Relaxed structures: Cs2Cu2TiSe4

In Cs2Cu2TiSe4, one Cu atom in 8 was replaced by Mn or Pt. All runs used one cell of 36 atoms, in which the atoms and the lattice relaxed.

Cs2Cu2TiSe4 (P42/mcm), relaxed in PBEsol (VASP):
{"group": "P4_2/mcm", "cell": {"a": 5.781, "c": 14.216}, "sites": [["Cs", "4i", 0.2425, 0.2425, 0], ["Cu", "4e", 0, 0.5, 0.25], ["Se", "8o", 0.257, 0.257, 0.3442], ["Ti", "2d", 0.5, 0.5, 0.25]]}

Mn substituting for Cu in Cs2Cu2TiSe4 (P42/mcm), 1 in 8, spin-polarized, relaxed in PBEsol (VASP):
{"group": "F222", "cell": {"a": 11.57, "b": 11.579, "c": 28.522}, "sites": [["Cs", "16k", 0.1279, 0.1212, 0.1252], ["Cs", "16k", 0.1295, 0.1217, 0.6258], ["Cu", "4a", 0, 0, 0], ["Cu", "4c", 0.25, 0.25, 0.25], ["Cu", "4d", 0.25, 0.25, 0.75], ["Cu", "8g", 0, 0, 0.2502], ["Cu", "8h", 0.25, 0.25, 0.5001], ["Mn", "4b", 0, 0, 0.5], ["Se", "16k", 0.1214, 0.1283, 0.7968], ["Se", "16k", 0.1215, 0.1287, 0.297], ["Se", "16k", 0.1218, 0.1286, 0.953], ["Se", "16k", 0.1227, 0.1291, 0.4517], ["Ti", "8f", 0, 0.2498, 0], ["Ti", "8j", 0.0001, 0.25, 0.25]]}

Pt substituting for Cu in Cs2Cu2TiSe4 (P42/mcm), 1 in 8, spin-polarized, relaxed in PBEsol (VASP):
{"group": "F222", "cell": {"a": 11.618, "b": 11.626, "c": 28.287}, "sites": [["Cs", "16k", 0.128, 0.1197, 0.6239], ["Cs", "16k", 0.1285, 0.12, 0.126], ["Cu", "4a", 0, 0, 0], ["Cu", "4c", 0.25, 0.25, 0.25], ["Cu", "4d", 0.25, 0.25, 0.75], ["Cu", "8g", 0, 0, 0.2499], ["Cu", "8h", 0.25, 0.25, 0.5024], ["Pt", "4b", 0, 0, 0.5], ["Se", "16k", 0.1189, 0.1284, 0.9515], ["Se", "16k", 0.1211, 0.1286, 0.297], ["Se", "16k", 0.1215, 0.129, 0.7971], ["Se", "16k", 0.1273, 0.1323, 0.4537], ["Ti", "8f", 0, 0.2498, 0], ["Ti", "8j", 0.0003, 0.25, 0.75]]}
